Relaxed structures: LiPSe2

The crystal structure of LiPSe2 was changed from Cc to P4/mmm or P-1. The composition was held, and the atoms and the lattice relaxed within each structure's symmetry.

LiPSe2 (Cc), relaxed in PBE+D3(BJ) (ABINIT):
{"group": "Cc", "cell": {"a": 11.888, "b": 5.367, "c": 5.366, "beta": 113.13}, "sites": [["Li", "4a", 0.499, 0.2297, 0.0017], ["P", "4a", 0.2861, 0.2897, 0.3394], ["Se", "4a", 0.2439, 0.2788, 0.736], ["Se", "4a", 0.4896, 0.2655, 0.4881]]}

LiPSe2 (Cc), relaxed in r2SCAN+D3(BJ) (GPAW):
{"group": "Cc", "cell": {"a": 12.091, "b": 5.495, "c": 5.465, "beta": 112.59}, "sites": [["Li", "4a", 0.4992, 0.2284, 0.0042], ["P", "4a", 0.2881, 0.2916, 0.345], ["Se", "4a", 0.2451, 0.2967, 0.7281], ["Se", "4a", 0.4861, 0.2662, 0.488]]}

LiPSe2 (Cc), relaxed in WC (SIESTA):
{"group": "Cc", "cell": {"a": 12.05, "b": 5.431, "c": 5.44, "beta": 113.21}, "sites": [["Li", "4a", 0.0011, 0.269, 0.4986], ["P", "4a", 0.2141, 0.2133, 0.162], ["Se", "4a", 0.0106, 0.2354, 0.0113], ["Se", "4a", 0.2556, 0.2226, 0.7628]]}

LiPSe2 (P4/mmm), unstable to distortion according to a learned potential, relaxed in WC (SIESTA):
{"group": "P4/mmm", "cell": {"a": 3.748, "c": 5.184}, "sites": [["Li", "1b", 0, 0, 0.5], ["P", "1c", 0.5, 0.5, 0], ["Se", "1a", 0, 0, 0], ["Se", "1d", 0.5, 0.5, 0.5]]}

LiPSe2 (C2/m), relaxed in PBE+D3(BJ) (ABINIT):
{"group": "C2/m", "cell": {"a": 7.613, "b": 7.581, "c": 5.416, "beta": 95.02}, "sites": [["Li", "4g", 0, 0.2517, 0], ["P", "4i", 0.2117, 0, 0.5905], ["Se", "4h", 0, 0.2335, 0.5], ["Se", "4i", 0.2475, 0.5, 0.9961]]}

LiPSe2 (C2/m), relaxed in r2SCAN+D3(BJ) (GPAW):
{"group": "C2/m", "cell": {"a": 7.814, "b": 7.758, "c": 5.529, "beta": 96.1}, "sites": [["Li", "4g", 0, 0.2535, 0], ["P", "4i", 0.2066, 0, 0.5913], ["Se", "4h", 0, 0.2231, 0.5], ["Se", "4i", 0.2482, 0.5, 0.0068]]}

LiPSe2 (C2/m), relaxed in WC (SIESTA):
{"group": "C2/m", "cell": {"a": 7.698, "b": 7.679, "c": 5.501, "beta": 94.87}, "sites": [["Li", "4g", 0, 0.2509, 0], ["P", "4i", 0.2136, 0, 0.5893], ["Se", "4h", 0, 0.2341, 0.5], ["Se", "4i", 0.2476, 0.5, 0.9988]]}
